Trigonal SnSi3CGe3 from first principles

The starting structure is that of SiGe (F-43m), with 1/4 of the Ge replaced by C and 1/4 of the Si replaced by Sn in one ordered arrangement.

Method
r2SCAN: meta-GGA DFT (VASP), gave the structure
PBE: plane-wave DFT (GPAW), relaxed for itself
PET-OMat-S: machine-learned potential, relaxed for itself

Computing times, on virtual CPUs of a shared server
Method | k-points | One run
r2SCAN (VASP) | 7×7×7 | not given
r2SCAN (GPAW) | 7×7×7 | 2.8 min on 4 CPUs
PBE (GPAW) | 7×7×7 | 3.2 min on 2 CPUs
SCAN (GPAW) | 7×7×7 | 2.2 min on 8 CPUs
HSE06 (VASP) | 4×4×4 | not given
PET-OMat-S | n/a | under 1 s on 1 CPU
One run is the wall time to compute the 8-atom cell from scratch, at fixed geometry with those k-points, plus any analysis of its bands, orbitals and charges, which differs between methods.

The formation energy's elemental references include diamond-cubic C.

Properties
Formation energy (eV/atom): r2SCAN gives 0.288, PBE gives 0.301, PET-OMat-S gives 0.273
Volume per atom (Å³): r2SCAN gives 19.58, PBE gives 20.20, PET-OMat-S gives 20.07
Bulk modulus (GPa): PET-OMat-S gives 78

It has no band gap in r2SCAN.

Stability
At 0 K, PET-OMat-S finds no imaginary vibration in a supercell of 64 atoms. In r2SCAN it is unstable against its elements.

Structure
data_SnSi3CGe3
_symmetry_space_group_name_H-M 'R3m'
_symmetry_Int_Tables_number 160
_cell_length_a 7.58
_cell_length_b 7.58
_cell_length_c 9.442
_cell_angle_alpha 90
_cell_angle_beta 90
_cell_angle_gamma 120
loop_
_atom_site_label
_atom_site_fract_x
_atom_site_fract_y
_atom_site_fract_z
C1 0 0 0.2653
Si1 0.1479 0.2957 0.3262
Ge1 0.0183 0.5092 0.2442
Sn1 0 0 0.0234

Si has 1 C at 2.02 and 3 Ge at 2.38 to 2.40 Å; Sn has 1 C at 2.28 and 3 Ge at 2.54 Å.